Relaxed structures: AlSb

The amount of Pb in AlSb was varied, by putting it in place of one Al atom in cells of 32, 16 and 8 atoms. In each cell the atoms and the lattice relaxed.

Pb substituting for Al in AlSb (F-43m), 6.25% Pb, relaxed in PBEsol (VASP):
{"group": "I-43m", "cell": {"a": 12.424}, "sites": [["Al", "6b", 0, 0, 0.5], ["Al", "24g", 0.0004, 0.253, 0.253], ["Pb", "2a", 0, 0, 0], ["Sb", "8c", 0.1367, 0.1367, 0.8633], ["Sb", "24g", 0.1235, 0.1235, 0.3746]]}

Pb substituting for Al in AlSb (F-43m), 12.5% Pb, relaxed in PBEsol (VASP):
{"group": "F-43m", "cell": {"a": 12.503}, "sites": [["Al", "4b", 0, 0, 0.5], ["Al", "24g", 0.0017, 0.25, 0.25], ["Pb", "4a", 0, 0, 0], ["Sb", "16e", 0.1247, 0.1247, 0.3753], ["Sb", "16e", 0.1342, 0.1342, 0.8658]]}

Pb substituting for Al in AlSb (F-43m), 25% Pb, relaxed in PBEsol (VASP):
{"group": "P-43m", "cell": {"a": 6.335}, "sites": [["Al", "3c", 0, 0.5, 0.5], ["Pb", "1a", 0, 0, 0], ["Sb", "4e", 0.2677, 0.2677, 0.2677]]}
